Relaxed structures: MnFe2Rh9

One point defect at a time was put into MnFe2Rh9: Fe vacancy; Rh vacancy (site 1 of 4). The perfect cell has 48 atoms. Its lattice was held, and the atoms relaxed.

MnFe2Rh9 (P4/mmm), spin-polarized, not the ground state, relaxed in r2SCAN:
{"group": "P4/mmm", "cell": {"a": 3.784, "c": 11.379}, "sites": [["Fe", "2g", 0, 0, 0.3341], ["Mn", "1a", 0, 0, 0], ["Rh", "1c", 0.5, 0.5, 0], ["Rh", "2e", 0, 0.5, 0.5], ["Rh", "2h", 0.5, 0.5, 0.3341], ["Rh", "4i", 0, 0.5, 0.1697]]}

MnFe2Rh9 (P4/mmm), spin-polarized, not the ground state, relaxed in PBEsol:
{"group": "P4/mmm", "cell": {"a": 3.742, "c": 11.219}, "sites": [["Fe", "2g", 0, 0, 0.3328], ["Mn", "1a", 0, 0, 0], ["Rh", "1c", 0.5, 0.5, 0], ["Rh", "2e", 0, 0.5, 0.5], ["Rh", "2h", 0.5, 0.5, 0.3332], ["Rh", "4i", 0, 0.5, 0.1659]]}

A neutral Fe vacancy in MnFe2Rh9 (P4/mmm), 48-atom cell, spin-polarized, not the ground state, relaxed in r2SCAN:
{"group": "I4mm", "cell": {"a": 7.568, "c": 22.758}, "sites": [["Fe", "2a", 0, 0, 0.3329], ["Fe", "2a", 0, 0, 0.6669], ["Fe", "2a", 0, 0, 0.8332], ["Fe", "4b", 0, 0.5, 0.1674], ["Fe", "4b", 0, 0.5, 0.3314], ["Mn", "2a", 0, 0, 0.5], ["Mn", "2a", 0, 0, 0.9998], ["Mn", "4b", 0, 0.5, 0.0012], ["Rh", "8c", 0.2482, 0.2482, 0.1671], ["Rh", "8c", 0.2496, 0.2496, 0.3328], ["Rh", "8c", 0.2496, 0.2496, 0.0002], ["Rh", "8d", 0, 0.2465, 0.0862], ["Rh", "8d", 0, 0.2478, 0.2489], ["Rh", "8d", 0, 0.2499, 0.7497], ["Rh", "8d", 0, 0.2502, 0.4152], ["Rh", "8d", 0, 0.2502, 0.915], ["Rh", "8d", 0, 0.2504, 0.5851]]}

A neutral Fe vacancy in MnFe2Rh9 (P4/mmm), 48-atom cell, spin-polarized, not the ground state, relaxed in PBEsol:
{"group": "I4mm", "cell": {"a": 7.485, "c": 22.438}, "sites": [["Fe", "2a", 0, 0, 0.3329], ["Fe", "2a", 0, 0, 0.6664], ["Fe", "2a", 0, 0, 0.8337], ["Fe", "4b", 0, 0.5, 0.1664], ["Fe", "4b", 0, 0.5, 0.3321], ["Mn", "2a", 0, 0, 0.001], ["Mn", "2a", 0, 0, 0.4999], ["Mn", "4b", 0, 0.5, 0.0015], ["Rh", "8c", 0.2483, 0.2483, 0.1666], ["Rh", "8c", 0.2497, 0.2497, 0.0001], ["Rh", "8c", 0.25, 0.25, 0.8333], ["Rh", "8d", 0, 0.2488, 0.0833], ["Rh", "8d", 0, 0.2493, 0.2495], ["Rh", "8d", 0, 0.2497, 0.9171], ["Rh", "8d", 0, 0.2498, 0.7497], ["Rh", "8d", 0, 0.25, 0.4171], ["Rh", "8d", 0, 0.2502, 0.5832]]}

A neutral Rh vacancy (site 1 of 4) in MnFe2Rh9 (P4/mmm), 48-atom cell, spin-polarized, not the ground state, relaxed in r2SCAN:
{"group": "I4/mmm", "cell": {"a": 7.568, "c": 22.758}, "sites": [["Fe", "16m", 0.2486, 0.2486, 0.1673], ["Mn", "8h", 0.2446, 0.2446, 0.5], ["Rh", "2a", 0, 0, 0], ["Rh", "4c", 0, 0.5, 0], ["Rh", "4e", 0, 0, 0.1677], ["Rh", "4e", 0, 0, 0.3332], ["Rh", "8g", 0, 0.5, 0.1659], ["Rh", "16n", 0, 0.2474, 0.4151], ["Rh", "16n", 0, 0.2491, 0.0843], ["Rh", "16n", 0, 0.2511, 0.2505]]}

A neutral Rh vacancy (site 1 of 4) in MnFe2Rh9 (P4/mmm), 48-atom cell, spin-polarized, not the ground state, relaxed in PBEsol:
{"group": "I4/mmm", "cell": {"a": 7.485, "c": 22.438}, "sites": [["Fe", "16m", 0.2496, 0.2496, 0.166], ["Mn", "8h", 0.2471, 0.2471, 0.5], ["Rh", "2a", 0, 0, 0], ["Rh", "4c", 0, 0.5, 0], ["Rh", "4e", 0, 0, 0.1671], ["Rh", "4e", 0, 0, 0.3345], ["Rh", "8g", 0, 0.5, 0.1651], ["Rh", "16n", 0, 0.2457, 0.4192], ["Rh", "16n", 0, 0.2496, 0.0828], ["Rh", "16n", 0, 0.2508, 0.2506]]}
